Crystal record: SrNi4As6 (C2/c)

The starting structure is that of SrPt4As6 (C2/c), with Pt replaced by Ni.

VASP relaxed the atoms and the lattice in PBE, with PBE PAW potentials (Ni_pv, As, Sr_sv), a 520 eV cutoff, Gaussian smearing of 0.1 eV and 5×5×3 k-points along the computed cell's own vectors. The spins are collinear and spin–orbit coupling is left out, so no moment has an orbital part. An atom's moment is the part within a sphere round it, so the atoms' moments needn't add up to the cell's.

Computing times, on virtual CPUs of a shared server
Method | k-points | Work | Runs | Total CPU time
PBE (VASP) | 5×5×3 | 1 cell of 22 atoms, relaxed | 5 | 7.1 h
A total includes any relaxation, mostly from another method's geometry, and further runs for band edges, spin states, other properties or references, whose cells and meshes can differ.

The PBE formation energy is against the pure elements, each relaxed by the same method, and has no fitted corrections. In a test on known compounds, such values lay typically 0.05 eV per atom from measured enthalpies, and over 0.18 in one case of ten. It doesn't show whether the crystal is stable against other compounds.

The crystal is monoclinic, C2/c (No. 15), with a = 8.382 Å, b = 8.041 Å, c = 11.413 Å, β = 91.5°. These and the sites are of the conventional cell, and the computed one has 22 atoms.

Element | Site | Position | Spin moment in PBE (μB)
Ni | 8f | 0.3092, 0.1884, 0.2496 | 0.00
Ni | 4b | 0, 1/2, 0 | 0.00
Ni | 4a | 0, 0, 0 | 0.00
As | 8f | 0.1267, 0.0312, 0.6900 | 0.00
As | 8f | 0.2515, 0.1164, 0.4428 | 0.00
As | 8f | 0.3799, 0.2431, 0.0548 | 0.00
Sr | 4e | 0, 0.3465, 1/4 | 0.00

Property | Method and value
Net spin moment of the 22-atom cell | PBE gives 0.00 μB
Formation energy | PBE gives −0.379 eV/atom
Volume | PBE gives 17.48 Å³ per atom

In PBE the state given has no atom with a moment of 0.1 μB or more, and no gap or one of under 0.1 eV. Its spins started with sizes of 1.5 μB on Ni. The crystal was first relaxed from a start with parallel spins, and two other patterns of signs were then tried at that geometry. Both ended with much the same moments as the first. An order that wasn't tried may lie lower. The relaxation kept the symmetry of the atoms and their starting spins. Any distortions of under 0.02 Å were then averaged out.